MnCo3PbSn3 (R3)

MnCo3PbSn3 was modelled from MnCo3PbSi3 (R3; itself made from CoSi by substitution) by replacing Si by Sn.

How was it computed?
We optimised the atoms and lattice with plane-wave PBEsol in GPAW, keeping the symmetry. We then ran r2SCAN (VASP) on the result. For comparison we relaxed it with the machine-learned potential MACE-MPA-0.

Computing times, on virtual CPUs of a shared server
Method | k-points | One run
PBEsol (GPAW) | 8×8×8 | 5.9 min on 8 CPUs
r2SCAN (VASP) | 8×8×8 | not given
MACE-MPA-0 | n/a | under 1 s on 1 CPU
One run is the wall time to compute the 8-atom cell from scratch, at fixed geometry with those k-points, plus any analysis of its bands, orbitals and charges, which differs between methods.

The density of states is a broadened average over interpolated bands, and can be 20% or more from the value at the Fermi level itself. The formation energy's elemental references include antiferromagnetic fcc Mn. The spins were started parallel, and another order may lie lower.

What does the calculation predict?
Property | PBEsol | MACE-MPA-0 | r2SCAN
Formation energy (eV/atom) | 0.183 | 0.210 | n/a
Spin moment per atom (μB) | 0.33 | n/a | 0.73
Volume per atom (Å³) | 16.00 | 17.08 | n/a
Bulk modulus (GPa) | n/a | 100 | n/a
Density of states at E_F (states/eV per atom) | 0.83 | n/a | 0.57

It has no band gap in PBEsol, and the states at the Fermi level are mainly Co d and Mn d.

What is known of its stability?
At 0 K, MACE-MPA-0 finds no imaginary vibration in a supercell of 64 atoms. In PBEsol it is unstable against its elements.

Where are the atoms?
data_MnCo3PbSn3
_symmetry_space_group_name_H-M 'R3'
_symmetry_Int_Tables_number 146
_cell_length_a 7.143
_cell_length_b 7.143
_cell_length_c 8.692
_cell_angle_alpha 90
_cell_angle_beta 90
_cell_angle_gamma 120
loop_
_atom_site_label
_atom_site_fract_x
_atom_site_fract_y
_atom_site_fract_z
Sn1 0.1071 0.3965 0.0565
Mn1 0 0 0.1427
Co1 0.0665 0.6535 0.2848
Pb1 0 0 0.8331